Relaxed structures: ScHf2Mn9

One point defect at a time was put into ScHf2Mn9: Mn-on-Hf antisite; O interstitial. The perfect cell has 36 atoms. Its lattice was held, and the atoms relaxed.

ScHf2Mn9 (started in C2/m), spin-polarized, relaxed in PBEsol (doubtful: it relaxed to a cell whose proportions differ from the given one's by over 8%):
{"group": "R-3m", "cell": {"a": 4.791, "c": 23.492}, "sites": [["Hf", "6c", 0, 0, 0.1418], ["Mn", "3b", 0, 0, 0.5], ["Mn", "6c", 0, 0, 0.3387], ["Mn", "18h", 0.0115, 0.5058, 0.9174], ["Sc", "3a", 0, 0, 0]]}

A neutral Mn-on-Hf antisite in ScHf2Mn9 (C2/m), 36-atom cell, spin-polarized, relaxed in PBEsol (doubtful):
36
Lattice="7.1858 4.1487 0 -7.1858 4.1487 0 -2.3953 1.3829 7.8308" pbc="T T T"
Sc -2.382 4.141 0.011
Mn -4.779 2.777 0.137
Mn -0.008 2.77 0.147
Mn -2.4 6.899 0.137
Mn 1.223 2.06 1.941
Mn 4.791 4.178 1.931
Mn 1.172 6.208 1.931
Mn -3.509 2.108 1.966
Mn -1.282 2.102 1.973
Mn -4.729 4.198 1.977
Mn -0.067 4.208 1.973
Mn -3.605 6.146 1.977
Mn -1.185 6.134 1.966
Mn -2.4 4.152 3.3
Hf 2.394 4.152 3.31
Hf -0.004 8.296 3.31
Mn -4.768 2.783 3.915
Mn -0.026 2.781 3.917
Mn -2.399 6.887 3.915
Hf -2.398 1.445 4.474
Hf -4.74 5.502 4.472
Hf -0.055 5.503 4.474
Mn -3.544 3.477 5.883
Mn -1.252 3.489 5.883
Mn 1.236 3.469 5.875
Mn -7.177 5.492 5.875
Mn -2.388 5.479 5.883
Mn 2.383 5.469 5.88
Mn -3.625 7.647 5.877
Mn -1.15 7.648 5.88
Mn 1.146 7.614 5.877
Mn -7.139 6.888 7.734
Mn -2.401 6.93 7.708
Mn 2.379 6.912 7.708
Sc -2.395 1.394 7.824
Sc -0.01 5.526 7.824

A neutral O interstitial in ScHf2Mn9 (C2/m), 36-atom cell, spin-polarized, relaxed in PBEsol (doubtful):
37
Lattice="7.1858 4.1487 0 -7.1858 4.1487 0 -2.3953 1.3829 7.8308" pbc="T T T"
Mn -4.796 2.808 0.091
Mn 0.011 2.811 0.081
Mn -2.396 6.94 0.081
Mn -3.252 1.916 1.918
Mn -4.794 4.575 1.921
Mn 0.86 6.071 1.921
Mn -1.171 2.104 1.96
Mn 1.191 2.141 1.964
O -4.786 2.802 2.012
Mn -0.021 4.174 1.961
Mn 4.811 4.169 1.96
Mn -3.591 6.286 1.961
Mn -1.226 6.254 1.964
Hf -7.208 4.2 3.365
Hf -2.375 4.199 3.355
Hf 2.395 4.164 3.355
Mn -4.79 2.804 3.891
Mn 0.001 2.809 3.953
Mn -2.399 6.95 3.953
Hf -2.38 1.413 4.524
Hf -4.799 5.573 4.522
Hf -0.007 5.576 4.522
Mn -6.016 3.512 5.893
Mn -3.552 3.513 5.856
Mn -1.246 3.515 5.877
Mn 1.23 3.533 5.875
Mn -7.176 5.526 5.918
Mn -2.411 5.524 5.875
Mn 2.401 5.527 5.856
Mn -3.634 7.677 5.877
Mn -1.154 7.658 5.918
Mn -4.731 2.77 7.679
Mn -0.003 2.866 7.674
Mn -2.45 6.925 7.674
Sc -2.4 1.424 7.813
Sc -4.787 5.571 7.811
Sc 0.001 5.567 7.811
